Relaxed structures: ZrN

In ZrN, every Zr atom was replaced by Ti, Cr, In or Hf. Each began in the structure of ZrN, and the atoms and the lattice relaxed within its symmetry.

CrN (Fm-3m), spin-polarized, not the ground state, relaxed in BLYP (Quantum ESPRESSO) (doubtful):
{"group": "Fm-3m", "cell": {"a": 4.218}, "sites": [["Cr", "4b", 0, 0, 0.5], ["N", "4a", 0, 0, 0]]}

InN (Fm-3m), relaxed in BLYP (Quantum ESPRESSO):
{"group": "Fm-3m", "cell": {"a": 4.773}, "sites": [["In", "4b", 0, 0, 0.5], ["N", "4a", 0, 0, 0]]}

InN (Fm-3m), relaxed in PBE (SIESTA):
{"group": "Fm-3m", "cell": {"a": 4.746}, "sites": [["In", "4b", 0, 0, 0.5], ["N", "4a", 0, 0, 0]]}

InN (Fm-3m), held on the lattice of ZrN, relaxed in BLYP (Quantum ESPRESSO):
{"group": "Fm-3m", "cell": {"a": 4.65}, "sites": [["In", "4b", 0, 0, 0.5], ["N", "4a", 0, 0, 0]]}
